Relaxed structures: Ba3Au2In7

One point defect at a time was put into Ba3Au2In7: Ba vacancy (20-fold site); Ba vacancy (16-fold site); B interstitial. The perfect cell has 36 atoms. Its lattice was held, and the atoms relaxed.

Ba3Au2In7 (C2/m), relaxed in PBEsol:
{"group": "C2/m", "cell": {"a": 10.832, "b": 6.254, "c": 10.303, "beta": 110.52}, "sites": [["Au", "4i", 0.1644, 0.5, 0.9919], ["Ba", "2a", 0, 0, 0], ["Ba", "4i", 0.1433, 0, 0.43], ["In", "2d", 0, 0.5, 0.5], ["In", "4i", 0.0807, 0.5, 0.2307], ["In", "8j", 0.1749, 0.2444, 0.7689]]}

A neutral Ba vacancy (20-fold site) in Ba3Au2In7 (C2/m), 36-atom cell, relaxed in PBEsol:
{"group": "C2/m", "cell": {"a": 10.832, "b": 18.762, "c": 10.303, "beta": 110.52}, "sites": [["Au", "4i", 0.1662, 0.5, 0.9934], ["Au", "8j", 0.1637, 0.1656, 0.9922], ["Ba", "4g", 0, 0.3332, 0], ["Ba", "4i", 0.1392, 0, 0.418], ["Ba", "8j", 0.1441, 0.3336, 0.431], ["In", "2d", 0, 0.5, 0.5], ["In", "4h", 0, 0.1654, 0.5], ["In", "4i", 0.0792, 0.5, 0.2306], ["In", "8j", 0.08, 0.1669, 0.2278], ["In", "8j", 0.174, 0.2513, 0.7699], ["In", "8j", 0.1756, 0.0812, 0.7706], ["In", "8j", 0.1758, 0.4146, 0.7725]]}

A neutral Ba vacancy (16-fold site) in Ba3Au2In7 (C2/m), 36-atom cell, relaxed in PBEsol:
35
Lattice="0 -3.6108 9.6492 0 10.8323 0 -9.3811 -5.4162 0" pbc="T T T"
Au -3.101 -1.799 0.073
Ba 0 0.004 0.089
Au -6.28 3.617 0.073
Au 0 3.593 0.108
In -7.784 -2.732 2.241
In -4.733 -2.735 2.222
In -3.116 0.022 2.249
In -4.648 2.681 2.222
In -1.597 2.684 2.241
In -6.265 5.438 2.249
In 0 5.482 2.215
In -7.842 2.708 2.258
In -1.539 8.124 2.258
Ba -6.253 -0.001 4.149
Ba -3.128 5.415 4.149
In -3.147 -1.818 4.81
In -6.234 3.598 4.81
In 0 3.632 4.803
Ba -6.422 -3.706 5.445
Ba -2.96 1.71 5.445
Ba 0 7.397 5.452
In -7.857 -6.306 7.443
In -3.147 -3.648 7.396
In -7.799 -0.859 7.399
In -4.736 -0.906 7.415
In -1.524 -0.89 7.443
In -6.234 1.768 7.396
In -4.645 4.511 7.415
In -1.582 4.557 7.399
In 0 1.774 7.476
Ba -6.251 -3.611 9.629
Au -3.136 -1.837 9.58
Ba -3.13 1.805 9.629
Au -6.245 3.579 9.58
Au 0 3.69 9.592

A neutral B interstitial in Ba3Au2In7 (C2/m), 36-atom cell, relaxed in PBEsol:
{"group": "P-1", "cell": {"a": 10.303, "b": 10.832, "c": 10.832, "alpha": 60.0, "beta": 69.48, "gamma": 79.91}, "sites": [["Au", "2i", 0.0076, 0.0048, 0.6639], ["Au", "2i", 0.0079, 0.3321, 0.9954], ["Au", "2i", 0.018, 0.6919, 0.3044], ["B", "1g", 0, 0.5, 0.5], ["Ba", "1a", 0, 0, 0], ["Ba", "2i", 0.0002, 0.6681, 0.6675], ["Ba", "2i", 0.428, 0, 0.8565], ["Ba", "2i", 0.431, 0.333, 0.1888], ["Ba", "2i", 0.4332, 0.6677, 0.5243], ["In", "1f", 0.5, 0, 0.5], ["In", "2i", 0.229, 0.5041, 0.9218], ["In", "2i", 0.2294, 0.1646, 0.0955], ["In", "2i", 0.23, 0.0011, 0.4201], ["In", "2i", 0.2301, 0.8299, 0.7572], ["In", "2i", 0.2318, 0.3337, 0.7521], ["In", "2i", 0.2338, 0.1697, 0.5889], ["In", "2i", 0.2378, 0.6684, 0.0775], ["In", "2i", 0.2405, 0.8437, 0.2524], ["In", "2i", 0.2467, 0.4975, 0.4215], ["In", "2i", 0.4952, 0.3295, 0.839]]}
